Crystal record: Hf2ScN3 (Immm)

Hf2ScN3 was modelled from HfN (Fm-3m) by replacing 33.3% of the Hf by Sc in an ordered pattern.

How was it computed?
The geometry is from PBEsol (VASP, 520 eV cutoff) under symmetry constraints. Values from the machine-learned potential PET-OMAD-S follow a separate relaxation.

Computing times, on virtual CPUs of a shared server
Method | k-points | One run
PBEsol (VASP) | 13×13×13 | 4.8 min on 2 CPUs
r2SCAN (VASP) | 13×13×13 | 5.9 min on 4 CPUs
PET-OMAD-S | n/a | under 1 s on 1 CPU
One run is the wall time to compute the 6-atom cell from scratch, at fixed geometry with those k-points, plus any analysis of its bands, orbitals and charges, which differs between methods.

The plasma energy is the unscreened one, from the bands' slopes on the Fermi surface, which was sampled on a fine grid of its own, and not on the k-mesh. It is not the plasmon's energy, which is shifted by transitions between bands. Among metals that have been measured, Drude fits to optical data mostly come within 10% of such values for simple and noble metals. They are up to about 40% lower for transition metals and their compounds, and lower still for strongly correlated ones. The mean over directions is a root mean square. Spin-orbit coupling can matter with Hf: in tests on metals with 5d elements, it lowered the plasma energy by 5% typically and 17% at most. The product ρλ of resistivity and mean free path follows from the Fermi surface alone, which was sampled on a fine grid of its own, and not on the k-mesh. It assumes one mean free path λ for all electrons, and gives neither ρ nor λ by itself. The smaller it is, the less resistivity a thin film's or wire's surfaces add. As a guide to real films it is rough: among metals that have been measured, fits to resistivity against thickness match it for some, and are larger for most, at times tenfold. The mean over directions is a harmonic one. Spin-orbit coupling can matter with Hf: in tests on W and Pt, it raised ρλ by 10 to 25%.

Where are the atoms?
The crystal is orthorhombic (Immm). Its primitive cell in fractional coordinates:
a, b, c = 3.169, 4.475, 5.488 Å; α, β, γ = 65.94°, 106.78°, 90°
N 0 0.5 0
N 0.3318 0.1682 0.6636
N 0.6682 0.8318 0.3364
Sc 0 0 0
Hf 0.3352 0.6648 0.6705
Hf 0.6648 0.3352 0.3295

What does the calculation predict?
Formation energy (eV/atom): PBEsol gives −2.085, PET-OMAD-S gives −2.062
Volume per atom (Å³): PBEsol gives 11.24, PET-OMAD-S gives 11.25
Drude plasma energy (mean over directions), in eV: PBEsol gives 7.42
Resistivity times mean free path, ρλ (mean over directions), in 10⁻¹⁶ Ω m²: PBEsol gives 9.06

It has no band gap in PBEsol, and the states at the Fermi level are mainly Hf d and Sc d.

What is known of its stability?
At 0 K, PET-OMAD-S finds no imaginary vibration in a supercell of 48 atoms. Its PBEsol energy of mixing from HfN and ScN in the Fm-3m structure is −67 meV/atom.